Relaxed structures: Ta2NbW5

One point defect at a time was put into Ta2NbW5: W-on-Nb antisite; W-on-Ta antisite (12-fold site); W vacancy (site 2 of 3). The perfect cell has 32 atoms. Its lattice was held, and the atoms relaxed.

Ta2NbW5 (Pmm2), relaxed in PBEsol:
{"group": "Pmm2", "cell": {"a": 5.103, "b": 5.117, "c": 5.089}, "sites": [["Nb", "1c", 0.5, 0, 0.7479], ["Ta", "1a", 0, 0, 0.9989], ["Ta", "1c", 0.5, 0, 0.253], ["W", "1d", 0.5, 0.5, 0.5004], ["W", "2f", 0.2505, 0.5, 0.0007], ["W", "2g", 0, 0.2518, 0.4992]]}

A neutral W-on-Nb antisite in Ta2NbW5 (Pmm2), 32-atom cell, relaxed in r2SCAN:
{"group": "Imm2", "cell": {"a": 10.26, "b": 10.287, "c": 10.232}, "sites": [["Nb", "2a", 0, 0, 0.3763], ["Nb", "2a", 0, 0, 0.8759], ["Nb", "2b", 0, 0.5, 0.8764], ["Ta", "2a", 0, 0, 0.1236], ["Ta", "2a", 0, 0, 0.6239], ["Ta", "2b", 0, 0.5, 0.1254], ["Ta", "2b", 0, 0.5, 0.6225], ["Ta", "4c", 0.2486, 0.5, 0.2513], ["Ta", "4c", 0.25, 0, 0.2508], ["W", "2b", 0, 0.5, 0.3752], ["W", "4d", 0, 0.2501, 0.9993], ["W", "4d", 0, 0.2522, 0.4988], ["W", "8e", 0.1247, 0.2507, 0.2492], ["W", "8e", 0.1248, 0.2498, 0.7492], ["W", "8e", 0.2493, 0.3742, 0.5007], ["W", "8e", 0.2495, 0.1259, 0.5009]]}

A neutral W-on-Nb antisite in Ta2NbW5 (Pmm2), 32-atom cell, relaxed in PBEsol:
{"group": "Imm2", "cell": {"a": 10.206, "b": 10.234, "c": 10.178}, "sites": [["Nb", "2a", 0, 0, 0.3762], ["Nb", "2a", 0, 0, 0.8757], ["Nb", "2b", 0, 0.5, 0.8762], ["Ta", "2a", 0, 0, 0.1236], ["Ta", "2a", 0, 0, 0.6239], ["Ta", "2b", 0, 0.5, 0.125], ["Ta", "2b", 0, 0.5, 0.6229], ["Ta", "4c", 0.2487, 0.5, 0.2513], ["Ta", "4c", 0.2499, 0, 0.2509], ["W", "2b", 0, 0.5, 0.3753], ["W", "4d", 0, 0.25, 0.9993], ["W", "4d", 0, 0.2521, 0.4989], ["W", "8e", 0.1247, 0.2507, 0.2492], ["W", "8e", 0.1248, 0.2498, 0.7492], ["W", "8e", 0.2494, 0.3742, 0.5007], ["W", "8e", 0.2496, 0.1258, 0.5009]]}

A neutral W-on-Ta antisite (12-fold site) in Ta2NbW5 (Pmm2), 32-atom cell, relaxed in r2SCAN:
{"group": "Imm2", "cell": {"a": 10.26, "b": 10.287, "c": 10.232}, "sites": [["Nb", "4c", 0.2479, 0, 0.6251], ["Nb", "4c", 0.2498, 0, 0.1264], ["Ta", "2a", 0, 0, 0.0004], ["Ta", "2b", 0, 0.5, 0.0005], ["Ta", "2b", 0, 0.5, 0.5005], ["Ta", "4c", 0.2476, 0, 0.3747], ["Ta", "4c", 0.2498, 0, 0.8732], ["W", "2a", 0, 0, 0.5003], ["W", "4d", 0, 0.1252, 0.7483], ["W", "4d", 0, 0.1252, 0.2525], ["W", "4d", 0, 0.3737, 0.2505], ["W", "4d", 0, 0.3737, 0.7503], ["W", "8e", 0.1245, 0.2482, 0.4997], ["W", "8e", 0.1257, 0.2502, 0.9996], ["W", "8e", 0.25, 0.25, 0.7498]]}

A neutral W-on-Ta antisite (12-fold site) in Ta2NbW5 (Pmm2), 32-atom cell, relaxed in PBEsol:
{"group": "Imm2", "cell": {"a": 10.206, "b": 10.234, "c": 10.178}, "sites": [["Nb", "4c", 0.2481, 0, 0.6251], ["Nb", "4c", 0.2497, 0, 0.1262], ["Ta", "2a", 0, 0, 0.0005], ["Ta", "2b", 0, 0.5, 0.0006], ["Ta", "2b", 0, 0.5, 0.5005], ["Ta", "4c", 0.2479, 0, 0.3745], ["Ta", "4c", 0.2498, 0, 0.8733], ["W", "2a", 0, 0, 0.5003], ["W", "4d", 0, 0.1253, 0.7483], ["W", "4d", 0, 0.1253, 0.2524], ["W", "4d", 0, 0.3738, 0.2505], ["W", "4d", 0, 0.3738, 0.7503], ["W", "8e", 0.1246, 0.2482, 0.4997], ["W", "8e", 0.1256, 0.2502, 0.9996], ["W", "8e", 0.25, 0.25, 0.7498]]}

A neutral W vacancy (site 2 of 3) in Ta2NbW5 (Pmm2), 32-atom cell, relaxed in r2SCAN:
31
Lattice="5.1434 -5.1302 -5.1161 -5.1434 5.1302 -5.1161 5.1434 5.1302 -5.1161" pbc="T T T"
W 7.692 2.572 -12.786
W 3.663 5.13 -12.796
Nb 5.128 2.536 -11.527
W 7.764 1.303 -10.269
Ta 0.03 0 -10.216
W 2.604 1.272 -10.242
W 2.618 3.826 -10.181
W 2.618 6.435 -10.181
Ta 5.244 0 -10.088
Ta 5.109 2.634 -8.951
Ta -0.021 2.594 -8.937
Ta -0.021 7.667 -8.937
W 7.67 -2.5 -7.672
W 1.229 0 -7.682
W 3.775 0 -7.676
W 7.67 2.5 -7.672
W 2.549 2.558 -7.67
W -1.279 5.13 -7.676
W 1.283 5.13 -7.675
W 3.872 5.13 -7.677
Nb 5.119 -2.615 -6.4
Nb -0.016 2.595 -6.411
Nb 5.119 2.615 -6.4
Ta 5.245 0 -5.253
Ta 0.028 0 -5.151
W 2.62 3.827 -5.153
W 2.605 -1.272 -5.103
W 2.605 1.272 -5.103
W -2.539 3.858 -5.125
Ta -0.034 2.496 -3.835
W 1.336 0 -2.564

A neutral W vacancy (site 2 of 3) in Ta2NbW5 (Pmm2), 32-atom cell, relaxed in PBEsol:
31
Lattice="5.117 -5.1028 -5.0889 -5.117 5.1028 -5.0889 5.117 5.1028 -5.0889" pbc="T T T"
W 7.654 2.56 -12.718
W 3.636 5.103 -12.727
Nb 5.101 2.523 -11.466
Ta 0.028 0 -10.16
W 2.592 1.266 -10.185
W 7.722 1.295 -10.214
W 2.604 3.806 -10.129
W 2.604 6.4 -10.129
Ta 5.216 0 -10.039
Ta -0.021 2.58 -8.889
Ta 5.087 2.615 -8.902
Ta -0.021 7.626 -8.889
W 7.634 -2.494 -7.631
W 1.218 0 -7.641
W 3.765 0 -7.637
W 2.537 2.543 -7.629
W 7.634 2.494 -7.631
W -1.274 5.103 -7.636
W 1.274 5.103 -7.635
W 3.85 5.103 -7.635
Nb 5.094 -2.599 -6.367
Nb -0.016 2.58 -6.377
Nb 5.094 2.599 -6.367
Ta 5.218 0 -5.226
W 2.593 -1.266 -5.077
Ta 0.027 0 -5.123
W 2.593 1.266 -5.077
W -2.525 3.837 -5.096
W 2.605 3.808 -5.125
Ta -0.03 2.487 -3.813
W 1.327 0 -2.55
